Relaxed structures: SiGe5N8

In SiGe5N8, one N atom in 16 (site 4 of 8) was replaced by C or O. All runs used one cell of 28 atoms, in which the atoms and the lattice relaxed.

C substituting for N (site 4 of 8) in SiGe5N8 (Pm), 1 in 16, spin-polarized, relaxed in PBEsol (GPAW):
28
Lattice="0 0 -6.1653 8.0034 -0.031 0 -3.9747 -6.9855 3.0827" pbc="T T T"
C 2.564 -0.175 -5.395
N -2.646 -4.834 -3.864
Si 3.758 -4.154 -3.855
N 1.131 -2.347 -3.857
Ge 5.697 -1.687 -3.855
N 4.012 -2.432 -3.832
Ge 2.606 -1.232 -3.834
Ge 1.487 -5.779 -2.312
Ge -1.715 -5.282 -2.312
N 0.022 -4.649 -2.312
N 2.981 -4.641 -2.312
Ge 0.281 -2.838 -2.312
N 6.588 -2.144 -2.312
N 2.533 -0.21 -2.312
N 1.483 -6.82 -0.776
N -2.646 -4.834 -0.76
Si 3.758 -4.154 -0.769
N 4.012 -2.432 -0.792
N 1.131 -2.347 -0.767
Ge 5.697 -1.687 -0.769
Ge 2.606 -1.232 -0.79
Ge 1.476 -5.794 0.771
Ge -1.729 -5.359 0.771
N -0.004 -4.689 0.771
N 2.967 -4.637 0.771
Ge 0.276 -2.873 0.771
N 6.59 -2.15 0.771
N 1.483 -6.82 2.318

O substituting for N (site 4 of 8) in SiGe5N8 (Pm), 1 in 16, relaxed in PBEsol (GPAW):
28
Lattice="0 0 -6.1671 8.0362 -0.0217 0 -3.9995 -6.9895 3.0835" pbc="T T T"
O 2.553 -0.118 -5.396
N -2.676 -4.855 -3.871
Si 3.76 -4.153 -3.86
N 1.113 -2.302 -3.86
Ge 5.72 -1.692 -3.854
N 4.024 -2.427 -3.841
Ge 2.616 -1.228 -3.837
Ge 1.505 -5.797 -2.313
Ge -1.733 -5.22 -2.313
N 0.027 -4.673 -2.313
N 2.983 -4.629 -2.313
Ge 0.283 -2.848 -2.313
N 6.585 -2.212 -2.313
N 2.583 -0.192 -2.313
N 1.514 -6.829 -0.772
N -2.676 -4.855 -0.755
Si 3.76 -4.153 -0.765
N 4.024 -2.427 -0.785
N 1.113 -2.302 -0.765
Ge 5.72 -1.692 -0.772
Ge 2.616 -1.228 -0.789
Ge 1.479 -5.799 0.771
Ge -1.728 -5.347 0.771
N 0 -4.682 0.771
N 2.965 -4.63 0.771
Ge 0.274 -2.862 0.771
N 6.598 -2.175 0.771
N 1.514 -6.829 2.313
